Crystal record: Ti2ZrSi2 (I4/mmm)

Ti2ZrSi2 was built from Co2ZrSi2 (I4/mmm) by replacing Co by Ti.

VASP relaxed the cell in PBEsol, with PBE PAW potentials (Si, Ti_sv, Zr_sv), a 500 eV cutoff, Gaussian smearing of 0.1 eV. A copy was also relaxed with the machine-learned potential MACE-MPA-0.

Computing times, on virtual CPUs of a shared server
Method | k-points | One run
PBEsol (VASP) | 11×11×11 | 1.8 min on 1 CPU
MACE-MPA-0 | n/a | under 1 s on 1 CPU
One run is the wall time to compute the 5-atom cell from scratch, at fixed geometry with those k-points, plus any analysis of its bands, orbitals and charges, which differs between methods.

The plasma energy is the unscreened one, from the bands' slopes on the Fermi surface, which was sampled on a fine grid of its own, and not on the k-mesh. It is not the plasmon's energy, which is shifted by transitions between bands. Among metals that have been measured, Drude fits to optical data mostly come within 10% of such values for simple and noble metals. They are up to about 40% lower for transition metals and their compounds, and lower still for strongly correlated ones. The mean over directions is a root mean square, and can be far from the value in any one direction: here the values in the basal plane and along c differ by a factor of up to 1.6. The product ρλ of resistivity and mean free path follows from the Fermi surface alone, which was sampled on a fine grid of its own, and not on the k-mesh. It assumes one mean free path λ for all electrons, and gives neither ρ nor λ by itself. The smaller it is, the less resistivity a thin film's or wire's surfaces add. As a guide to real films it is rough: among metals that have been measured, fits to resistivity against thickness match it for some, and are larger for most, at times tenfold. The mean over directions is a harmonic one, and can be far from the value in any one direction: here the values in the basal plane and along c differ by a factor of up to 2.8.

Formation energy (eV/atom): PBEsol gives −0.738, MACE-MPA-0 gives −0.677
Volume per atom (Å³): PBEsol gives 16.29, MACE-MPA-0 gives 16.56
Drude plasma energy (mean over directions), in eV: PBEsol gives 3.73
Resistivity times mean free path, ρλ (mean over directions), in 10⁻¹⁶ Ω m²: PBEsol gives 13.6

It has no band gap in PBEsol, and the states at the Fermi level are mainly Ti d.

At 0 K, PBEsol finds no imaginary vibration at the zone centre.

{"space_group": "I4/mmm (No. 139)", "abc_angstrom": [3.76, 3.76, 11.524], "angles": [90, 90, 90], "sites": [["Si", "4e", 0, 0, 0.4003], ["Ti", "4d", 0, 0.5, 0.25], ["Zr", "2a", 0, 0, 0]]}